Tetragonal BaAuNiAs2 from first principles

BaAuNiAs2 was modelled from BaIrNiAs2 (I-4m2) by replacing Ir by Au.

Method
Our DFT code relaxed the cell in r2SCAN, with our DFT code's soft PAW datasets, plane waves to 500 eV, Gaussian smearing of 0.1 eV. A copy was also relaxed with PBEsol (our DFT code), the machine-learned potential SevenNet-0 and AM05 (VASP).

Computing times, on virtual CPUs of a shared AMD EPYC server
Method | k-points | One run
r2SCAN (our DFT code) | 9×9×9 | 77 s on 1 CPU
r2SCAN (VASP) | 9×9×9 | not given
PBEsol (our DFT code) | 9×9×9 | 59 s on 1 CPU
AM05 (VASP) | 9×9×9 | not given
v2-sregTM (VASP) | 9×9×9 | not given
r2SCAN+rVV10 (our DFT code) | 9×9×9 | 46 s on 1 CPU
SevenNet-0 | n/a | under 1 s on 1 CPU
PBEsol+DMFT (w2dynamics) | 10×10×10 | not given
One run is the wall time to compute the 5-atom cell from scratch, at fixed geometry with those k-points, plus any analysis of its bands, orbitals and charges, which differs between methods. DMFT's k-points and times are for primitive cells, which can have fewer atoms, and one run covers its bands and all the iterations of its loop.

A machine-learned potential finds that this structure, once disturbed, distorts and gains at least 38 meV per atom. The properties listed below are for a state with no moment on Ni. The density of states is a broadened average over interpolated bands, and can be 20% or more from the value at the Fermi level itself.

Properties
Method | Formation energy (eV/atom) | Volume per atom (Å³) | Density of states at E_F (states/eV per atom) | Highest phonon at Γ (cm⁻¹)
r2SCAN | −0.559 | 21.94 | 0.64 | n/a
PBEsol | −0.518 | 20.82 | 0.57 | 204
SevenNet-0 | −0.551 | 22.51 | n/a | 171
AM05 | −0.509 | 20.83 | 0.57 | n/a

It has no band gap in r2SCAN, and the states at the Fermi level are mainly As p and Ni d. The hybrid HSE06 in our DFT code has no result, as it relaxes the crystal to another structure. The hybrid HSEsol+SOC in our DFT code has no result, as it relaxes the crystal to another structure. Dynamical mean-field theory (PBEsol+DMFT in w2dynamics; U = 8.5 eV and J = 0.93 eV on Ni d; a static U of 2 eV on As p) describes the paramagnet at 600 K. Such results depend on U and J, and some true Mott insulators stay metals. The paramagnet is a Fermi liquid. It has a mass enhancement of 1.4 and no large unscreened d moment.

Stability
At 0 K, PBEsol finds it unstable, with imaginary vibration at the zone centre (down to 36i cm⁻¹).

Structure
The crystal is tetragonal (I-4m2). Its primitive cell in extended XYZ format, in Å:
5
Lattice="0 -4.3009 0 -4.3009 0 0 2.1505 -2.1505 -5.9297" pbc="T T T"
Ni 0 -2.15 -2.965
As -2.15 -2.15 -1.652
As 0 -4.301 -4.278
Ba 0 0 0
Au -2.15 -4.301 -2.965